Relaxed structures: In3GaSe4

A uniaxial stress strained In3GaSe4 along [1-100]. Positive strain is tensile. The atoms and the rest of the lattice relaxed, so that the only stress is the imposed one.

In3GaSe4 (P3m1), -2.4% uniaxial strain along [1-100], relaxed in PBE+D3(BJ):
{"group": "Cm", "cell": {"a": 6.698, "b": 3.991, "c": 16.672, "beta": 90.01}, "sites": [["Ga", "2a", 0.4977, 0.5, 0.1667], ["In", "2a", 0.1675, 0.5, 0.6675], ["In", "2a", 0.168, 0.5, 0.8347], ["In", "2a", 0.4993, 0.5, 0.3241], ["Se", "2a", 0.0054, 0, 0.587], ["Se", "2a", 0.0059, 0, 0.9154], ["Se", "2a", 0.1613, 0.5, 0.4047], ["Se", "2a", 0.1617, 0.5, 0.1]]}

In3GaSe4 (P3m1), -1.2% uniaxial strain along [1-100], relaxed in PBE+D3(BJ):
{"group": "Cm", "cell": {"a": 6.78, "b": 3.975, "c": 16.638, "beta": 90.02}, "sites": [["Ga", "2a", 0.4994, 0.5, 0.8335], ["In", "2a", 0.0002, 0, 0.6757], ["In", "2a", 0.1664, 0.5, 0.3327], ["In", "2a", 0.167, 0.5, 0.1651], ["Se", "2a", 0.002, 0, 0.4129], ["Se", "2a", 0.0023, 0, 0.0847], ["Se", "2a", 0.1646, 0.5, 0.5955], ["Se", "2a", 0.1649, 0.5, 0.8999]]}

In3GaSe4 (P3m1), +1.2% uniaxial strain along [1-100], relaxed in PBE+D3(BJ):
{"group": "Cm", "cell": {"a": 6.945, "b": 3.95, "c": 16.549, "beta": 90.05}, "sites": [["Ga", "2a", 0.4993, 0.5, 0.8339], ["In", "2a", 0.0002, 0, 0.6751], ["In", "2a", 0.333, 0, 0.3332], ["In", "2a", 0.3337, 0, 0.1645], ["Se", "2a", 0.0019, 0, 0.4127], ["Se", "2a", 0.0022, 0, 0.0849], ["Se", "2a", 0.3313, 0, 0.5958], ["Se", "2a", 0.3317, 0, 0.8997]]}

In3GaSe4 (P3m1), +2.4% uniaxial strain along [1-100], relaxed in PBE+D3(BJ):
{"group": "Cm", "cell": {"a": 7.027, "b": 3.939, "c": 16.496, "beta": 90.03}, "sites": [["Ga", "2a", 0.497, 0.5, 0.1658], ["In", "2a", 0.3349, 0, 0.6665], ["In", "2a", 0.335, 0, 0.8357], ["In", "2a", 0.4988, 0.5, 0.3252], ["Se", "2a", 0.0052, 0, 0.5874], ["Se", "2a", 0.0055, 0, 0.9149], ["Se", "2a", 0.3284, 0, 0.4041], ["Se", "2a", 0.3285, 0, 0.1003]]}

In3GaSe4 (P3m1), +2.4% uniaxial strain along [1-100], other dimensions held, relaxed in PBE+D3(BJ):
{"group": "Cm", "cell": {"a": 7.027, "b": 3.962, "c": 16.595, "beta": 90.0}, "sites": [["Ga", "2a", 0.4984, 0.5, 0.1663], ["In", "2a", 0.3337, 0, 0.6668], ["In", "2a", 0.3339, 0, 0.8353], ["In", "2a", 0.4998, 0.5, 0.3249], ["Se", "2a", 0.0034, 0, 0.5884], ["Se", "2a", 0.0036, 0, 0.9138], ["Se", "2a", 0.3301, 0, 0.4031], ["Se", "2a", 0.3304, 0, 0.1013]]}
